Relaxed structures: Rb2CdSeSO6

In Rb2CdSeSO6, every Cd atom was replaced by Zn or Pb. Each began in the structure of Rb2CdSeSO6, and the atoms and the lattice relaxed within its symmetry.

Rb2CdSeSO6 (R-3m), relaxed in r2SCAN (VASP):
{"group": "R-3m", "cell": {"a": 5.673, "c": 39.271}, "sites": [["Cd", "6c", 0, 0, 0.2497], ["O", "18h", 0.0205, 0.5103, 0.1216], ["O", "18h", 0.0457, 0.5228, 0.6214], ["Rb", "6c", 0, 0, 0.1495], ["Rb", "6c", 0, 0, 0.3487], ["S", "6c", 0, 0, 0.0609], ["Se", "6c", 0, 0, 0.4363]]}

Rb2CdSeSO6 (R-3m), relaxed in PBEsol (VASP):
{"group": "R-3m", "cell": {"a": 5.657, "c": 39.128}, "sites": [["Cd", "6c", 0, 0, 0.2497], ["O", "18h", 0.018, 0.509, 0.1218], ["O", "18h", 0.0436, 0.5218, 0.6216], ["Rb", "6c", 0, 0, 0.149], ["Rb", "6c", 0, 0, 0.3491], ["S", "6c", 0, 0, 0.061], ["Se", "6c", 0, 0, 0.4363]]}

Rb2CdSeSO6 (R-3m), relaxed in PBE (CP2K):
{"group": "R-3m", "cell": {"a": 5.778, "c": 40.569}, "sites": [["Cd", "6c", 0, 0, 0.2505], ["O", "18h", 0.0181, 0.509, 0.6214], ["O", "18h", 0.0449, 0.5224, 0.1212], ["Rb", "6c", 0, 0, 0.1499], ["Rb", "6c", 0, 0, 0.3519], ["S", "6c", 0, 0, 0.4391], ["Se", "6c", 0, 0, 0.0635]]}

Rb2ZnSeSO6 (R-3m), relaxed in PBEsol (VASP):
{"group": "R-3m", "cell": {"a": 5.481, "c": 38.565}, "sites": [["O", "18h", 0.0083, 0.5041, 0.6187], ["O", "18h", 0.0333, 0.5167, 0.1186], ["Rb", "6c", 0, 0, 0.1522], ["Rb", "6c", 0, 0, 0.3507], ["S", "6c", 0, 0, 0.4358], ["Se", "6c", 0, 0, 0.0675], ["Zn", "6c", 0, 0, 0.2517]]}

Rb2ZnSeSO6 (R-3m), relaxed in PBE (CP2K):
{"group": "R-3m", "cell": {"a": 5.597, "c": 39.886}, "sites": [["O", "18h", 0.0082, 0.5041, 0.6183], ["O", "18h", 0.0346, 0.5173, 0.1184], ["Rb", "6c", 0, 0, 0.1511], ["Rb", "6c", 0, 0, 0.352], ["S", "6c", 0, 0, 0.4361], ["Se", "6c", 0, 0, 0.0672], ["Zn", "6c", 0, 0, 0.252]]}

Rb2PbSeSO6 (R-3m), relaxed in PBEsol (VASP):
{"group": "R-3m", "cell": {"a": 5.848, "c": 40.536}, "sites": [["O", "18h", 0.0266, 0.5133, 0.1254], ["O", "18h", 0.0534, 0.5267, 0.6254], ["Pb", "6c", 0, 0, 0.2493], ["Rb", "6c", 0, 0, 0.1486], ["Rb", "6c", 0, 0, 0.3494], ["S", "6c", 0, 0, 0.0563], ["Se", "6c", 0, 0, 0.4408]]}

Rb2PbSeSO6 (R-3m), relaxed in PBE (CP2K):
{"group": "R-3m", "cell": {"a": 5.975, "c": 41.904}, "sites": [["O", "18h", 0.0266, 0.5133, 0.1245], ["O", "18h", 0.0547, 0.5274, 0.6244], ["Pb", "6c", 0, 0, 0.2494], ["Rb", "6c", 0, 0, 0.1478], ["Rb", "6c", 0, 0, 0.3503], ["S", "6c", 0, 0, 0.0569], ["Se", "6c", 0, 0, 0.4406]]}

Rb2PbSeSO6 (R-3m), held on the lattice of Rb2CdSeSO6, relaxed in r2SCAN (VASP):
{"group": "R-3m", "cell": {"a": 5.672, "c": 39.277}, "sites": [["O", "18h", 0.0227, 0.5114, 0.1271], ["O", "18h", 0.0487, 0.5244, 0.6273], ["Pb", "6c", 0, 0, 0.2496], ["Rb", "6c", 0, 0, 0.1486], ["Rb", "6c", 0, 0, 0.3495], ["S", "6c", 0, 0, 0.0548], ["Se", "6c", 0, 0, 0.4418]]}

Rb2PbSeSO6 (R-3m), held on the lattice of Rb2CdSeSO6, relaxed in PBEsol (VASP):
{"group": "R-3m", "cell": {"a": 5.657, "c": 39.127}, "sites": [["O", "18h", 0.0202, 0.5101, 0.1273], ["O", "18h", 0.0465, 0.5233, 0.6274], ["Pb", "6c", 0, 0, 0.2496], ["Rb", "6c", 0, 0, 0.1483], ["Rb", "6c", 0, 0, 0.3497], ["S", "6c", 0, 0, 0.0549], ["Se", "6c", 0, 0, 0.4417]]}

Rb2PbSeSO6 (R-3m), held on the lattice of Rb2CdSeSO6, relaxed in PBE (CP2K):
{"group": "R-3m", "cell": {"a": 5.778, "c": 40.584}, "sites": [["O", "18h", 0.0199, 0.51, 0.6263], ["O", "18h", 0.0475, 0.5237, 0.1263], ["Pb", "6c", 0, 0, 0.2504], ["Rb", "6c", 0, 0, 0.1502], ["Rb", "6c", 0, 0, 0.3516], ["S", "6c", 0, 0, 0.4445], ["Se", "6c", 0, 0, 0.0585]]}
